Relaxed structures: Te11Se

Films of Te11Se with (001) faces were cut to different thicknesses. Each has the bulk's composition, and bare surfaces. Indices refer to the conventional cell of the ordered crystal (C2). On the hexagonal axes of the simpler crystal in which Se and Te aren't told apart, (001) is of the type {0001}. The in-plane lattice was held at the bulk's, and all atoms relaxed.

Te11Se (C2), relaxed in PBEsol (GPAW):
{"group": "C2", "cell": {"a": 14.776, "b": 8.555, "c": 5.902, "beta": 90.17}, "sites": [["Se", "2b", 0, 0.8754, 0.5], ["Te", "2b", 0, 0.3608, 0.5], ["Te", "4c", 0.0693, 0.0641, 0.8236], ["Te", "4c", 0.0705, 0.577, 0.8314], ["Te", "4c", 0.1765, 0.317, 0.1547], ["Te", "4c", 0.1783, 0.8181, 0.1711], ["Te", "4c", 0.2493, 0.1058, 0.4948]]}

The (001) surface of Te11Se (C2), 5.9 Å film, relaxed in PBEsol (GPAW):
12
Lattice="8.5372 0.003 0 -4.2548 7.4014 0 0 0 17.0755" pbc="T T F"
Te 0.737 6.161 6.807
Te -1.279 2.387 6.877
Te 2.739 2.388 6.877
Te -3.532 6.305 6.877
Se 0.73 1.225 8.538
Te 4.998 1.226 8.538
Te -1.398 4.925 8.538
Te 2.871 4.927 8.538
Te 2.738 0.063 10.199
Te 7.258 0.064 10.198
Te 0.736 3.547 10.198
Te 5.005 3.693 10.269

The (001) surface of Te11Se (C2), 11.8 Å film, relaxed in PBEsol (GPAW):
24
Lattice="8.5372 0.003 0 -4.2548 7.4014 0 0 0 22.9789" pbc="T T F"
Te 0.751 6.15 6.818
Te -1.192 2.335 6.899
Te 2.666 2.334 6.898
Te -3.521 6.395 6.898
Te 5.012 1.221 8.569
Te -1.385 4.917 8.569
Te 2.875 4.925 8.575
Se 0.752 1.214 8.696
Te 2.815 0.019 10.309
Te 7.194 0.018 10.319
Te 0.744 3.625 10.319
Te 5.014 3.687 10.38
Te 0.739 6.159 12.599
Te -1.344 2.424 12.67
Te 2.815 2.427 12.66
Te -3.527 6.219 12.66
Se 0.721 1.232 14.283
Te 4.997 1.226 14.41
Te -1.397 4.928 14.41
Te 2.879 4.923 14.404
Te 2.662 0.106 16.08
Te 7.343 0.111 16.081
Te 0.738 3.449 16.081
Te 5 3.693 16.161

The (001) surface of Te11Se (C2), 17.7 Å film, relaxed in PBEsol (GPAW):
36
Lattice="8.5372 0.003 0 -4.2548 7.4014 0 0 0 28.8823" pbc="T T F"
Te 6.423 3.049 6.53
Te 3.055 2.334 6.914
Te -3.134 6.203 6.913
Te 1.062 6.185 6.92
Se 1.144 1.071 8.282
Te 5.218 1.123 8.607
Te -1.315 4.792 8.683
Te 3.001 4.894 8.78
Te 7.45 0.036 10.306
Te 0.931 3.586 10.431
Te -1.143 7.335 10.497
Te 5.203 3.654 10.576
Te 0.62 6.147 12.431
Te 2.808 2.416 12.626
Te 4.949 6.117 12.65
Te 7.203 2.295 12.655
Se 0.498 0.796 14.441
Te 4.86 1.002 14.388
Te 2.744 4.679 14.441
Te -1.499 4.68 14.495
Te 2.89 7.308 16.232
Te -1.546 7.356 16.227
Te 0.75 3.607 16.256
Te 5.075 3.57 16.451
Te 0.629 6.299 18.307
Te 6.984 2.635 18.385
Te 2.7 2.563 18.451
Te -3.628 6.443 18.576
Te 2.802 5.009 20.102
Te 4.866 1.218 20.199
Te -1.572 5.05 20.276
Se 0.414 1.494 20.6
Te 6.995 0.345 21.969
Te 0.556 3.779 21.968
Te 4.888 3.973 21.962
Te -0.505 7.055 22.352
